Relaxed structures: Hg3SeTe2

In Hg3SeTe2, one Se atom in 5 was replaced by S, As or I. All runs used one cell of 30 atoms, in which the atoms and the lattice relaxed.

Hg3SeTe2 (I-4m2), relaxed in r2SCAN (VASP):
{"group": "I-4m2", "cell": {"a": 4.561, "c": 19.364}, "sites": [["Hg", "2a", 0, 0, 0], ["Hg", "4e", 0, 0, 0.3263], ["Se", "2d", 0, 0.5, 0.75], ["Te", "4f", 0, 0.5, 0.087]]}

S substituting for Se in Hg3SeTe2 (I-4m2), 1 in 5, relaxed in r2SCAN (VASP):
{"group": "I-4", "cell": {"a": 10.176, "c": 19.298}, "sites": [["Hg", "2c", 0, 0.5, 0.25], ["Hg", "4f", 0, 0.5, 0.5758], ["Hg", "8g", 0.0968, 0.8074, 0.4258], ["Hg", "8g", 0.0984, 0.7989, 0.0761], ["Hg", "8g", 0.1022, 0.7991, 0.751], ["S", "2b", 0, 0, 0.5], ["Se", "8g", 0.1033, 0.3006, 0.0002], ["Te", "4e", 0, 0, 0.1627], ["Te", "8g", 0.098, 0.2983, 0.6624], ["Te", "8g", 0.0987, 0.2991, 0.3377]]}

S substituting for Se in Hg3SeTe2 (I-4m2), 1 in 5, relaxed in PBEsol (Quantum ESPRESSO):
{"group": "I-4", "cell": {"a": 10.08, "c": 19.189}, "sites": [["Hg", "2a", 0, 0, 0], ["Hg", "4e", 0, 0, 0.3254], ["Hg", "8g", 0.0966, 0.3076, 0.1763], ["Hg", "8g", 0.0987, 0.2989, 0.8256], ["Hg", "8g", 0.102, 0.2992, 0.501], ["S", "2c", 0, 0.5, 0.25], ["Se", "8g", 0.1033, 0.8007, 0.7503], ["Te", "4f", 0, 0.5, 0.5874], ["Te", "8g", 0.0981, 0.7983, 0.4123], ["Te", "8g", 0.0987, 0.7991, 0.0877]]}

As substituting for Se in Hg3SeTe2 (I-4m2), 1 in 5, spin-polarized, relaxed in r2SCAN (VASP):
{"group": "I-4", "cell": {"a": 10.196, "c": 19.258}, "sites": [["As", "2c", 0, 0.5, 0.25], ["Hg", "2a", 0, 0, 0], ["Hg", "4e", 0, 0, 0.3285], ["Hg", "8g", 0.0974, 0.3059, 0.1804], ["Hg", "8g", 0.0976, 0.3004, 0.4971], ["Hg", "8g", 0.1066, 0.3026, 0.8272], ["Se", "8g", 0.0959, 0.8009, 0.7514], ["Te", "4f", 0, 0.5, 0.5865], ["Te", "8g", 0.0972, 0.7995, 0.0875], ["Te", "8g", 0.1053, 0.7992, 0.4129]]}

As substituting for Se in Hg3SeTe2 (I-4m2), 1 in 5, spin-polarized, relaxed in PBEsol (Quantum ESPRESSO):
{"group": "I-4", "cell": {"a": 10.107, "c": 19.129}, "sites": [["As", "2c", 0, 0.5, 0.25], ["Hg", "2a", 0, 0, 0], ["Hg", "4e", 0, 0, 0.3279], ["Hg", "8g", 0.0975, 0.3004, 0.4972], ["Hg", "8g", 0.0977, 0.3049, 0.1801], ["Hg", "8g", 0.1058, 0.3023, 0.8266], ["Se", "8g", 0.0961, 0.8009, 0.7513], ["Te", "4f", 0, 0.5, 0.5865], ["Te", "8g", 0.0974, 0.7995, 0.0876], ["Te", "8g", 0.1055, 0.7992, 0.4128]]}

I substituting for Se in Hg3SeTe2 (I-4m2), 1 in 5, relaxed in r2SCAN (VASP):
{"group": "I-4", "cell": {"a": 10.333, "c": 19.399}, "sites": [["Hg", "2a", 0, 0, 0], ["Hg", "4e", 0, 0, 0.3254], ["Hg", "8g", 0.0968, 0.3025, 0.5006], ["Hg", "8g", 0.0982, 0.3001, 0.826], ["Hg", "8g", 0.1159, 0.2671, 0.1607], ["I", "2c", 0, 0.5, 0.25], ["Se", "8g", 0.0957, 0.7977, 0.7479], ["Te", "4f", 0, 0.5, 0.5874], ["Te", "8g", 0.0994, 0.804, 0.4145], ["Te", "8g", 0.1043, 0.8013, 0.0855]]}

I substituting for Se in Hg3SeTe2 (I-4m2), 1 in 5, relaxed in PBEsol (Quantum ESPRESSO):
{"group": "I-4", "cell": {"a": 10.232, "c": 19.261}, "sites": [["Hg", "2a", 0, 0, 0], ["Hg", "4e", 0, 0, 0.3253], ["Hg", "8g", 0.0973, 0.3022, 0.5007], ["Hg", "8g", 0.0991, 0.3004, 0.8258], ["Hg", "8g", 0.1143, 0.27, 0.1627], ["I", "2c", 0, 0.5, 0.25], ["Se", "8g", 0.0951, 0.7978, 0.748], ["Te", "4f", 0, 0.5, 0.5876], ["Te", "8g", 0.0991, 0.8037, 0.4144], ["Te", "8g", 0.1043, 0.8012, 0.0855]]}
